Relaxed structures: ZrTiPd2Si2

Biaxial strain was applied to ZrTiPd2Si2 in the (11-20) plane. Positive strain is tensile. Indices refer to the conventional cell of the ordered crystal (R3m). On the cubic axes of the simpler crystal in which Ti and Zr aren't told apart, (11-20) is of the type {110}. The atoms and the rest of the lattice relaxed, so that the only stress is the imposed one.

ZrTiPd2Si2 (R3m), relaxed in r2SCAN+rVV10 (VASP):
{"group": "R3m", "cell": {"a": 4.205, "c": 20.677}, "sites": [["Pd", "3a", 0, 0, 0.1213], ["Pd", "3a", 0, 0, 0.6277], ["Si", "3a", 0, 0, 0.2528], ["Si", "3a", 0, 0, 0.748], ["Ti", "3a", 0, 0, 0.9999], ["Zr", "3a", 0, 0, 0.5003]]}

ZrTiPd2Si2 (R3m), relaxed in r2SCAN-L (VASP):
{"group": "R3m", "cell": {"a": 4.224, "c": 20.766}, "sites": [["Pd", "3a", 0, 0, 0.1212], ["Pd", "3a", 0, 0, 0.6278], ["Si", "3a", 0, 0, 0.2526], ["Si", "3a", 0, 0, 0.7481], ["Ti", "3a", 0, 0, 0.9999], ["Zr", "3a", 0, 0, 0.5004]]}

ZrTiPd2Si2 (R3m), +0.8% biaxial strain in the (11-20) plane, relaxed in HSE06 (VASP):
{"group": "Cm", "cell": {"a": 7.328, "b": 4.169, "c": 7.35, "beta": 109.41}, "sites": [["Pd", "2a", 0.3721, 0, 0.1169], ["Pd", "2a", 0.3787, 0.5, 0.6367], ["Si", "2a", 0.2463, 0.5, 0.242], ["Si", "2a", 0.2516, 0, 0.7569], ["Ti", "2a", 0.0006, 0, 0.9989], ["Zr", "2a", 0.0007, 0.5, 0.4986]]}

ZrTiPd2Si2 (R3m), +0.8% biaxial strain in the (11-20) plane, relaxed in PBEsol (VASP):
{"group": "Cm", "cell": {"a": 7.309, "b": 4.157, "c": 7.333, "beta": 109.4}, "sites": [["Pd", "2a", 0.3722, 0, 0.1172], ["Pd", "2a", 0.3785, 0.5, 0.6363], ["Si", "2a", 0.2463, 0.5, 0.2419], ["Si", "2a", 0.2516, 0, 0.757], ["Ti", "2a", 0.0008, 0, 0.9995], ["Zr", "2a", 0.0006, 0.5, 0.4981]]}

ZrTiPd2Si2 (R3m), +0.8% biaxial strain in the (11-20) plane, relaxed in r2SCAN (VASP):
{"group": "Cm", "cell": {"a": 7.357, "b": 4.186, "c": 7.381, "beta": 109.41}, "sites": [["Pd", "2a", 0.3721, 0, 0.1171], ["Pd", "2a", 0.3786, 0.5, 0.6366], ["Si", "2a", 0.2463, 0.5, 0.2417], ["Si", "2a", 0.2517, 0, 0.7569], ["Ti", "2a", 0.0007, 0, 0.9992], ["Zr", "2a", 0.0007, 0.5, 0.4985]]}

ZrTiPd2Si2 (R3m), +0.8% biaxial strain in the (11-20) plane, relaxed in r2SCAN+rVV10 (VASP):
{"group": "Cm", "cell": {"a": 7.341, "b": 4.177, "c": 7.366, "beta": 109.4}, "sites": [["Pd", "2a", 0.3721, 0, 0.117], ["Pd", "2a", 0.3786, 0.5, 0.6366], ["Si", "2a", 0.2462, 0.5, 0.2417], ["Si", "2a", 0.2516, 0, 0.7569], ["Ti", "2a", 0.0008, 0, 0.9993], ["Zr", "2a", 0.0006, 0.5, 0.4984]]}

ZrTiPd2Si2 (R3m), +1.6% biaxial strain in the (11-20) plane, relaxed in HSE06 (VASP):
{"group": "Cm", "cell": {"a": 7.386, "b": 4.141, "c": 7.408, "beta": 109.41}, "sites": [["Pd", "2a", 0.3719, 0, 0.117], ["Pd", "2a", 0.3786, 0.5, 0.637], ["Si", "2a", 0.2454, 0.5, 0.2422], ["Si", "2a", 0.2513, 0, 0.7578], ["Ti", "2a", 0.0012, 0, 0.998], ["Zr", "2a", 0.0017, 0.5, 0.498]]}

ZrTiPd2Si2 (R3m), +1.6% biaxial strain in the (11-20) plane, relaxed in PBEsol (VASP):
{"group": "Cm", "cell": {"a": 7.367, "b": 4.128, "c": 7.391, "beta": 109.4}, "sites": [["Pd", "2a", 0.1216, 0, 0.3633], ["Pd", "2a", 0.128, 0.5, 0.8826], ["Si", "2a", 0.2489, 0.5, 0.2421], ["Si", "2a", 0.2547, 0, 0.7579], ["Ti", "2a", 0.4985, 0.5, 0.0015], ["Zr", "2a", 0.4984, 0, 0.5026]]}

ZrTiPd2Si2 (R3m), +1.6% biaxial strain in the (11-20) plane, relaxed in r2SCAN (VASP):
{"group": "Cm", "cell": {"a": 7.416, "b": 4.158, "c": 7.44, "beta": 109.41}, "sites": [["Pd", "2a", 0.3719, 0, 0.1172], ["Pd", "2a", 0.3785, 0.5, 0.637], ["Si", "2a", 0.2453, 0.5, 0.2419], ["Si", "2a", 0.2513, 0, 0.7578], ["Ti", "2a", 0.0013, 0, 0.9983], ["Zr", "2a", 0.0017, 0.5, 0.4979]]}

ZrTiPd2Si2 (R3m), +1.6% biaxial strain in the (11-20) plane, relaxed in r2SCAN+rVV10 (VASP):
{"group": "Cm", "cell": {"a": 7.4, "b": 4.148, "c": 7.424, "beta": 109.4}, "sites": [["Pd", "2a", 0.372, 0, 0.1172], ["Pd", "2a", 0.3785, 0.5, 0.637], ["Si", "2a", 0.2453, 0.5, 0.2419], ["Si", "2a", 0.2512, 0, 0.7579], ["Ti", "2a", 0.0015, 0, 0.9984], ["Zr", "2a", 0.0016, 0.5, 0.4977]]}

ZrTiPd2Si2 (R3m), +2.4% biaxial strain in the (11-20) plane, relaxed in HSE06 (VASP):
{"group": "Cm", "cell": {"a": 7.444, "b": 4.113, "c": 7.466, "beta": 109.41}, "sites": [["Pd", "2a", 0.3717, 0, 0.1171], ["Pd", "2a", 0.3785, 0.5, 0.6374], ["Si", "2a", 0.2444, 0.5, 0.2424], ["Si", "2a", 0.2508, 0, 0.7588], ["Ti", "2a", 0.0018, 0, 0.997], ["Zr", "2a", 0.0027, 0.5, 0.4973]]}

ZrTiPd2Si2 (R3m), +2.4% biaxial strain in the (11-20) plane, relaxed in PBEsol (VASP):
{"group": "Cm", "cell": {"a": 7.425, "b": 4.099, "c": 7.45, "beta": 109.4}, "sites": [["Pd", "2a", 0.3718, 0, 0.1175], ["Pd", "2a", 0.3783, 0.5, 0.637], ["Si", "2a", 0.2443, 0.5, 0.2424], ["Si", "2a", 0.2506, 0, 0.7589], ["Ti", "2a", 0.0023, 0, 0.9975], ["Zr", "2a", 0.0026, 0.5, 0.4967]]}

ZrTiPd2Si2 (R3m), +2.4% biaxial strain in the (11-20) plane, relaxed in r2SCAN (VASP):
{"group": "Cm", "cell": {"a": 7.474, "b": 4.129, "c": 7.498, "beta": 109.41}, "sites": [["Pd", "2a", 0.1216, 0, 0.3627], ["Pd", "2a", 0.1283, 0.5, 0.8827], ["Si", "2a", 0.2491, 0.5, 0.2413], ["Si", "2a", 0.2556, 0, 0.758], ["Ti", "2a", 0.4981, 0.5, 0.0027], ["Zr", "2a", 0.4974, 0, 0.5028]]}

ZrTiPd2Si2 (R3m), +2.4% biaxial strain in the (11-20) plane, relaxed in r2SCAN+rVV10 (VASP):
{"group": "Cm", "cell": {"a": 7.458, "b": 4.12, "c": 7.483, "beta": 109.4}, "sites": [["Pd", "2a", 0.1216, 0, 0.3626], ["Pd", "2a", 0.1282, 0.5, 0.8827], ["Si", "2a", 0.2492, 0.5, 0.2412], ["Si", "2a", 0.2557, 0, 0.7579], ["Ti", "2a", 0.4979, 0.5, 0.0027], ["Zr", "2a", 0.4974, 0, 0.5029]]}

ZrTiPd2Si2 (R3m), +2.4% biaxial strain in the (11-20) plane, relaxed in r2SCAN-L (VASP):
{"group": "Cm", "cell": {"a": 7.491, "b": 4.135, "c": 7.515, "beta": 109.41}, "sites": [["Pd", "2a", 0.3718, 0, 0.1171], ["Pd", "2a", 0.3785, 0.5, 0.6373], ["Si", "2a", 0.2443, 0.5, 0.243], ["Si", "2a", 0.2503, 0, 0.7585], ["Ti", "2a", 0.0025, 0, 0.9973], ["Zr", "2a", 0.0027, 0.5, 0.4967]]}

ZrTiPd2Si2 (R3m), +2.4% biaxial strain in the (11-20) plane, other dimensions held, relaxed in HSE06 (VASP):
{"group": "Cm", "cell": {"a": 7.444, "b": 4.197, "c": 7.466, "beta": 109.41}, "sites": [["Pd", "2a", 0.3719, 0, 0.1169], ["Pd", "2a", 0.3787, 0.5, 0.637], ["Si", "2a", 0.2457, 0.5, 0.2419], ["Si", "2a", 0.2515, 0, 0.7575], ["Ti", "2a", 0.0007, 0, 0.998], ["Zr", "2a", 0.0014, 0.5, 0.4986]]}

ZrTiPd2Si2 (R3m), +2.4% biaxial strain in the (11-20) plane, other dimensions held, relaxed in PBEsol (VASP):
{"group": "Cm", "cell": {"a": 7.425, "b": 4.186, "c": 7.45, "beta": 109.4}, "sites": [["Pd", "2a", 0.3721, 0, 0.1174], ["Pd", "2a", 0.3784, 0.5, 0.6366], ["Si", "2a", 0.2457, 0.5, 0.2417], ["Si", "2a", 0.2515, 0, 0.7575], ["Ti", "2a", 0.0011, 0, 0.9986], ["Zr", "2a", 0.0013, 0.5, 0.4981]]}

ZrTiPd2Si2 (R3m), +2.4% biaxial strain in the (11-20) plane, other dimensions held, relaxed in r2SCAN (VASP):
{"group": "Cm", "cell": {"a": 7.474, "b": 4.214, "c": 7.498, "beta": 109.41}, "sites": [["Pd", "2a", 0.372, 0, 0.1172], ["Pd", "2a", 0.3786, 0.5, 0.6369], ["Si", "2a", 0.2457, 0.5, 0.2415], ["Si", "2a", 0.2516, 0, 0.7575], ["Ti", "2a", 0.0008, 0, 0.9983], ["Zr", "2a", 0.0014, 0.5, 0.4986]]}

ZrTiPd2Si2 (R3m), +2.4% biaxial strain in the (11-20) plane, other dimensions held, relaxed in r2SCAN+rVV10 (VASP):
{"group": "Cm", "cell": {"a": 7.458, "b": 4.205, "c": 7.483, "beta": 109.4}, "sites": [["Pd", "2a", 0.1215, 0, 0.3631], ["Pd", "2a", 0.128, 0.5, 0.8828], ["Si", "2a", 0.2485, 0.5, 0.2425], ["Si", "2a", 0.2543, 0, 0.7585], ["Ti", "2a", 0.4989, 0.5, 0.0016], ["Zr", "2a", 0.4987, 0, 0.5016]]}
